Relaxed structures: TaSi3C4

One point defect at a time was put into TaSi3C4: Si vacancy (site 1 of 2); Ta vacancy; Li interstitial. The perfect cell has 32 atoms. Its lattice was held, and the atoms relaxed.

A neutral Si vacancy (site 1 of 2) in TaSi3C4 (Amm2), 32-atom cell, relaxed in r2SCAN:
31
Lattice="0 6.4135 0 6.2928 -3.2068 -4.5104 -6.2928 3.2068 -4.5104" pbc="T T T"
C 0 6.385 -9.012
Ta -1.552 3.187 -7.825
Ta 1.552 3.187 -7.825
C -1.802 1.517 -6.904
C 1.802 1.517 -6.904
C -1.58 4.911 -6.689
C 1.58 4.911 -6.689
Si -3.138 1.615 -5.666
Si 3.138 1.615 -5.666
Si -3.143 4.807 -5.623
Si 0 4.782 -5.572
Si 3.143 4.807 -5.623
C 3.153 0.017 -4.64
C -3.153 6.43 -4.64
C -3.121 3.187 -4.532
C 3.121 3.187 -4.532
C 0 6.33 -4.519
C 0 3.356 -4.42
Ta 1.572 0.003 -3.363
Si -4.687 3.202 -3.39
Si -1.517 3.23 -3.406
Si 1.517 3.23 -3.406
Si 4.687 3.202 -3.39
Ta -1.572 6.417 -3.363
C -1.566 1.7 -2.199
C 1.566 1.7 -2.199
C -1.556 4.728 -2.158
C 1.556 4.728 -2.158
Si 0 1.567 -1.124
Si 0 4.792 -1.126
C 0 3.158 -0.116

A neutral Si vacancy (site 1 of 2) in TaSi3C4 (Amm2), 32-atom cell, relaxed in PBEsol:
31
Lattice="0 6.3982 0 6.2724 -3.1991 -4.5094 -6.2724 3.1991 -4.5094" pbc="T T T"
C 0 6.365 -9.015
Ta -1.547 3.184 -7.825
Ta 1.547 3.184 -7.825
C -1.781 1.512 -6.897
C 1.781 1.512 -6.897
C -1.573 4.902 -6.689
C 1.573 4.902 -6.689
Si -3.123 1.616 -5.661
Si 3.123 1.616 -5.661
Si -3.132 4.79 -5.62
Si 0 4.779 -5.583
Si 3.132 4.79 -5.62
C 3.141 0.017 -4.638
C -3.141 6.415 -4.638
C -3.112 3.18 -4.529
C 3.112 3.18 -4.529
C 0 6.335 -4.527
C 0 3.353 -4.419
Ta 1.571 -0.002 -3.354
Si -4.676 3.192 -3.395
Si -1.522 3.222 -3.4
Si 1.522 3.222 -3.4
Si 4.676 3.192 -3.395
Ta -1.571 6.396 -3.354
C -1.565 1.696 -2.201
C 1.565 1.696 -2.201
C -1.554 4.71 -2.157
C 1.554 4.71 -2.157
Si 0 1.553 -1.127
Si 0 4.779 -1.125
C 0 3.148 -0.119

A neutral Ta vacancy in TaSi3C4 (Amm2), 32-atom cell, relaxed in r2SCAN:
{"group": "Imm2", "cell": {"a": 6.414, "b": 12.586, "c": 9.021}, "sites": [["C", "4c", 0.2202, 0.5, 0.2613], ["C", "4c", 0.2356, 0, 0.254], ["C", "4d", 0, 0.1251, 0.9985], ["C", "4d", 0, 0.1284, 0.4801], ["C", "4d", 0, 0.371, 0.4949], ["C", "4d", 0, 0.3749, 0.9966], ["C", "8e", 0.2331, 0.2515, 0.2548], ["Si", "2a", 0, 0, 0.1229], ["Si", "2b", 0, 0.5, 0.1242], ["Si", "4d", 0, 0.2514, 0.1236], ["Si", "8e", 0.2447, 0.1252, 0.3771], ["Si", "8e", 0.2483, 0.3775, 0.3723], ["Ta", "2b", 0, 0.5, 0.6289], ["Ta", "4d", 0, 0.2377, 0.6306]]}

A neutral Ta vacancy in TaSi3C4 (Amm2), 32-atom cell, relaxed in PBEsol:
{"group": "Imm2", "cell": {"a": 6.398, "b": 12.545, "c": 9.019}, "sites": [["C", "4c", 0.2211, 0, 0.2603], ["C", "4c", 0.2353, 0.5, 0.254], ["C", "4d", 0, 0.1251, 0.9962], ["C", "4d", 0, 0.1292, 0.4948], ["C", "4d", 0, 0.3726, 0.4815], ["C", "4d", 0, 0.3749, 0.9982], ["C", "8e", 0.2327, 0.2488, 0.2549], ["Si", "2a", 0, 0, 0.1233], ["Si", "2b", 0, 0.5, 0.1225], ["Si", "4d", 0, 0.2487, 0.1231], ["Si", "8e", 0.2453, 0.3748, 0.3772], ["Si", "8e", 0.2489, 0.1226, 0.3724], ["Ta", "2a", 0, 0, 0.6292], ["Ta", "4d", 0, 0.2618, 0.6313]]}

A neutral Li interstitial in TaSi3C4 (Amm2), 32-atom cell, relaxed in r2SCAN:
{"group": "Imm2", "cell": {"a": 6.414, "b": 12.586, "c": 9.021}, "sites": [["C", "4c", 0.224, 0, 0.2529], ["C", "4c", 0.2362, 0.5, 0.2407], ["C", "4d", 0, 0.1256, 0.9885], ["C", "4d", 0, 0.1313, 0.4813], ["C", "4d", 0, 0.3741, 0.9867], ["C", "4d", 0, 0.3786, 0.4694], ["C", "8e", 0.2302, 0.2497, 0.2454], ["Li", "2b", 0, 0.5, 0.3599], ["Si", "2a", 0, 0, 0.1159], ["Si", "2b", 0, 0.5, 0.1046], ["Si", "4d", 0, 0.2506, 0.1152], ["Si", "8e", 0.2463, 0.1279, 0.8606], ["Si", "8e", 0.2495, 0.1267, 0.3621], ["Ta", "2a", 0, 0, 0.6113], ["Ta", "2b", 0, 0.5, 0.6428], ["Ta", "4d", 0, 0.2602, 0.6233]]}

A neutral Li interstitial in TaSi3C4 (Amm2), 32-atom cell, relaxed in PBEsol:
{"group": "Imm2", "cell": {"a": 6.398, "b": 12.545, "c": 9.019}, "sites": [["C", "4c", 0.2281, 0, 0.2505], ["C", "4c", 0.2355, 0.5, 0.243], ["C", "4d", 0, 0.1255, 0.9905], ["C", "4d", 0, 0.1278, 0.4779], ["C", "4d", 0, 0.374, 0.9871], ["C", "4d", 0, 0.3782, 0.4747], ["C", "8e", 0.2324, 0.2493, 0.2456], ["Li", "2b", 0, 0.5, 0.3588], ["Si", "2a", 0, 0, 0.1163], ["Si", "2b", 0, 0.5, 0.1049], ["Si", "4d", 0, 0.2506, 0.1161], ["Si", "8e", 0.2405, 0.1281, 0.8611], ["Si", "8e", 0.2489, 0.3741, 0.863], ["Ta", "2a", 0, 0, 0.6146], ["Ta", "2b", 0, 0.5, 0.6333], ["Ta", "4d", 0, 0.2539, 0.6182]]}
